MnFe2Sn3 (Cmmm)

The starting structure is a calculated one from the Open Quantum Materials Database.

VASP relaxed the cell in r2SCAN, with PBE PAW potentials (Mn_pv, Fe, Sn_d), a 500 eV cutoff, Gaussian smearing of 0.1 eV. That geometry also served for LAK (VASP). A copy was also relaxed with PBEsol (VASP) and the machine-learned potential PET-OMat-S.

Computing times, on virtual CPUs of a shared Intel Xeon server
Method | k-points | One run
r2SCAN (VASP) | 8×8×8 | not given
r2SCAN (GPAW) | 8×8×8 | 10 min on 8 CPUs
PBEsol (VASP) | 8×8×8 | not given
LAK (VASP) | 8×8×8 | not given
TM (VASP) | 8×8×8 | not given
PET-OMat-S | n/a | under 1 s on 1 CPU
PBEsol+DMFT (w2dynamics) | 8×8×8 | not given
One run is the wall time to compute the 6-atom cell from scratch, at fixed geometry with those k-points, plus any analysis of its bands, orbitals and charges, which differs between methods. DMFT's k-points and times are for primitive cells, which can have fewer atoms, and one run covers its bands and all the iterations of its loop.

r2SCAN tends to overstate a metal's moments. The formation energy's elemental references include antiferromagnetic fcc Mn. The density of states is a broadened average over interpolated bands, and can be 20% or more from the value at the Fermi level itself. Bulk MnFe2Sn3 was computed with parallel spins. At its relaxed geometry under PBEsol, one antiparallel start ends about 130 meV per magnetic atom higher, and no other order was tried. That test may not hold for r2SCAN, which finds much larger moments.

Property | r2SCAN | PBEsol | PET-OMat-S | LAK
Formation energy (eV/atom) | 0.010 | −0.076 | −0.026 | n/a
Spin moment per atom (μB) | 1.28 | 0.87 | n/a | 1.33
Volume per atom (Å³) | 18.81 | 17.29 | 18.41 | n/a
Bulk modulus (GPa) | n/a | n/a | 78 | n/a
Density of states at E_F (states/eV per atom) | 0.60 | 0.73 | n/a | 0.53

It has no band gap in r2SCAN. Dynamical mean-field theory (PBEsol+DMFT in w2dynamics; U = 6.6 eV and J = 0.82 eV on Fe d; U = 6 eV and J = 0.76 eV on Mn d) describes the paramagnet at 600 K. Such results depend on U and J. The paramagnet is a bad metal, in which d electrons of Mn scatter too strongly to form quasiparticles, so it has no mass enhancement. It has unscreened d moments of up to 2.9 μB.

At 0 K, PET-OMat-S finds no imaginary vibration in a supercell of 48 atoms.

The crystal is orthorhombic (Cmmm). Its primitive cell in extended XYZ format, in Å:
6
Lattice="2.6705 -4.666 0 2.6705 4.666 0 0 0 4.5278" pbc="T T T"
Mn 0 0 0
Fe 1.335 2.333 0
Fe 1.335 -2.333 0
Sn 2.67 0 0
Sn 2.67 -3.093 2.264
Sn 2.67 3.093 2.264